Relaxed structures: NbAl

Films of NbAl with (11-20) faces were cut to different thicknesses. Each has the bulk's composition, and bare surfaces. The in-plane lattice was held at the bulk's, and all atoms relaxed.

The (11-20) surface of NbAl (P-6m2), 5.9 Å film, relaxed in PBE (Quantum ESPRESSO):
8
Lattice="4.6387 0 0 0 5.0917 0 0 0 17.4079" pbc="T T F"
Al 2.319 0.874 6.64
Nb 0 2.458 6.763
Nb 0 0.007 7.931
Al 2.319 3.45 7.922
Al 2.319 0.904 9.486
Nb 0 2.553 9.477
Nb 0 5.004 10.645
Al 2.319 3.42 10.768

The (11-20) surface of NbAl (P-6m2), 7.3 Å film, relaxed in PBE (Quantum ESPRESSO):
10
Lattice="4.6387 0 0 0 5.0917 0 0 0 18.8773" pbc="T T F"
Al 2.319 0.839 6.619
Nb 0 2.454 6.674
Nb 0 0.054 7.931
Al 2.319 3.432 7.955
Al 2.319 0.846 9.439
Nb 0 2.569 9.439
Nb 0 0.054 10.946
Al 2.319 3.432 10.922
Nb 0 2.454 12.203
Al 2.319 0.839 12.258

The (11-20) surface of NbAl (P-6m2), 8.8 Å film, relaxed in PBE (Quantum ESPRESSO):
12
Lattice="4.6387 0 0 0 5.0917 0 0 0 20.3466" pbc="T T F"
Al 2.319 0.89 6.679
Nb 0 2.497 6.663
Nb 0 0.036 7.933
Al 2.319 3.437 7.937
Nb 0 2.51 9.393
Al 2.319 0.814 9.52
Al 2.319 3.36 10.826
Nb 0 5.056 10.954
Al 2.319 0.891 12.41
Nb 0 2.581 12.414
Al 2.319 3.435 13.667
Nb 0 5.043 13.683

The (11-20) surface of NbAl (P-6m2), 10.3 Å film, relaxed in PBE (Quantum ESPRESSO):
14
Lattice="4.6387 0 0 0 5.0917 0 0 0 21.8159" pbc="T T F"
Al 2.319 0.879 6.664
Nb 0 2.494 6.714
Nb 0 0.035 7.928
Al 2.319 3.461 7.947
Nb 0 2.524 9.415
Al 2.319 0.82 9.492
Al 2.319 3.366 10.908
Nb 0 5.059 10.908
Al 2.319 0.82 12.324
Nb 0 2.524 12.4
Nb 0 0.035 13.888
Al 2.319 3.461 13.869
Nb 0 2.494 15.102
Al 2.319 0.879 15.152
